Relaxed structures: Ti3Ru

Hydrostatic pressure was applied to Ti3Ru. The atoms and the lattice relaxed at each pressure.

Ti3Ru (Fm-3m), spin-polarized, relaxed in AM05 (VASP):
{"group": "Fm-3m", "cell": {"a": 6.208}, "sites": [["Ru", "4b", 0, 0, 0.5], ["Ti", "4a", 0, 0, 0], ["Ti", "8c", 0.25, 0.25, 0.25]]}

Ti3Ru (Fm-3m), spin-polarized, relaxed in BEEF-vdW (VASP):
{"group": "Fm-3m", "cell": {"a": 6.319}, "sites": [["Ru", "4b", 0, 0, 0.5], ["Ti", "4a", 0, 0, 0], ["Ti", "8c", 0.25, 0.25, 0.25]]}

Ti3Ru (Fm-3m), at 2.5 GPa, spin-polarized, relaxed in r2SCAN (VASP):
{"group": "Fm-3m", "cell": {"a": 6.286}, "sites": [["Ru", "4b", 0, 0, 0.5], ["Ti", "4a", 0, 0, 0], ["Ti", "8c", 0.25, 0.25, 0.25]]}

Ti3Ru (Fm-3m), at 2.5 GPa, spin-polarized, relaxed in PBEsol (Quantum ESPRESSO):
{"group": "Fm-3m", "cell": {"a": 6.182}, "sites": [["Ru", "4b", 0, 0, 0.5], ["Ti", "4a", 0, 0, 0], ["Ti", "8c", 0.25, 0.25, 0.25]]}

Ti3Ru (Fm-3m), at 2.5 GPa, spin-polarized, relaxed in AM05 (VASP):
{"group": "Fm-3m", "cell": {"a": 6.178}, "sites": [["Ru", "4b", 0, 0, 0.5], ["Ti", "4a", 0, 0, 0], ["Ti", "8c", 0.25, 0.25, 0.25]]}

Ti3Ru (Fm-3m), at 2.5 GPa, spin-polarized, relaxed in BEEF-vdW (VASP):
{"group": "Fm-3m", "cell": {"a": 6.282}, "sites": [["Ru", "4b", 0, 0, 0.5], ["Ti", "4a", 0, 0, 0], ["Ti", "8c", 0.25, 0.25, 0.25]]}

Ti3Ru (Fm-3m), at 5 GPa, spin-polarized, relaxed in r2SCAN (VASP):
{"group": "Fm-3m", "cell": {"a": 6.255}, "sites": [["Ru", "4b", 0, 0, 0.5], ["Ti", "4a", 0, 0, 0], ["Ti", "8c", 0.25, 0.25, 0.25]]}

Ti3Ru (Fm-3m), at 5 GPa, spin-polarized, relaxed in PBEsol (Quantum ESPRESSO):
{"group": "Fm-3m", "cell": {"a": 6.154}, "sites": [["Ru", "4b", 0, 0, 0.5], ["Ti", "4a", 0, 0, 0], ["Ti", "8c", 0.25, 0.25, 0.25]]}

Ti3Ru (Fm-3m), at 5 GPa, spin-polarized, relaxed in AM05 (VASP):
{"group": "Fm-3m", "cell": {"a": 6.15}, "sites": [["Ru", "4b", 0, 0, 0.5], ["Ti", "4a", 0, 0, 0], ["Ti", "8c", 0.25, 0.25, 0.25]]}

Ti3Ru (Fm-3m), at 5 GPa, spin-polarized, relaxed in BEEF-vdW (VASP) (doubtful):
{"group": "Fm-3m", "cell": {"a": 6.247}, "sites": [["Ru", "4b", 0, 0, 0.5], ["Ti", "4a", 0, 0, 0], ["Ti", "8c", 0.25, 0.25, 0.25]]}

Ti3Ru (Fm-3m), at 7.5 GPa, spin-polarized, relaxed in r2SCAN (VASP):
{"group": "Fm-3m", "cell": {"a": 6.226}, "sites": [["Ru", "4b", 0, 0, 0.5], ["Ti", "4a", 0, 0, 0], ["Ti", "8c", 0.25, 0.25, 0.25]]}

Ti3Ru (Fm-3m), at 7.5 GPa, spin-polarized, relaxed in PBEsol (Quantum ESPRESSO):
{"group": "Fm-3m", "cell": {"a": 6.127}, "sites": [["Ru", "4b", 0, 0, 0.5], ["Ti", "4a", 0, 0, 0], ["Ti", "8c", 0.25, 0.25, 0.25]]}

Ti3Ru (Fm-3m), at 7.5 GPa, spin-polarized, relaxed in AM05 (VASP):
{"group": "Fm-3m", "cell": {"a": 6.123}, "sites": [["Ru", "4b", 0, 0, 0.5], ["Ti", "4a", 0, 0, 0], ["Ti", "8c", 0.25, 0.25, 0.25]]}

Ti3Ru (Fm-3m), at 7.5 GPa, spin-polarized, relaxed in BEEF-vdW (VASP) (doubtful):
{"group": "Fm-3m", "cell": {"a": 6.212}, "sites": [["Ru", "4b", 0, 0, 0.5], ["Ti", "4a", 0, 0, 0], ["Ti", "8c", 0.25, 0.25, 0.25]]}

Ti3Ru (Fm-3m), at 10 GPa, spin-polarized, relaxed in r2SCAN (VASP):
{"group": "Fm-3m", "cell": {"a": 6.198}, "sites": [["Ru", "4b", 0, 0, 0.5], ["Ti", "4a", 0, 0, 0], ["Ti", "8c", 0.25, 0.25, 0.25]]}

Ti3Ru (Fm-3m), at 10 GPa, spin-polarized, relaxed in PBEsol (Quantum ESPRESSO):
{"group": "Fm-3m", "cell": {"a": 6.101}, "sites": [["Ru", "4b", 0, 0, 0.5], ["Ti", "4a", 0, 0, 0], ["Ti", "8c", 0.25, 0.25, 0.25]]}

Ti3Ru (Fm-3m), at 10 GPa, spin-polarized, relaxed in AM05 (VASP):
{"group": "Fm-3m", "cell": {"a": 6.098}, "sites": [["Ru", "4b", 0, 0, 0.5], ["Ti", "4a", 0, 0, 0], ["Ti", "8c", 0.25, 0.25, 0.25]]}

Ti3Ru (Fm-3m), at 10 GPa, spin-polarized, relaxed in BEEF-vdW (VASP) (doubtful):
{"group": "Fm-3m", "cell": {"a": 6.181}, "sites": [["Ru", "4b", 0, 0, 0.5], ["Ti", "4a", 0, 0, 0], ["Ti", "8c", 0.25, 0.25, 0.25]]}
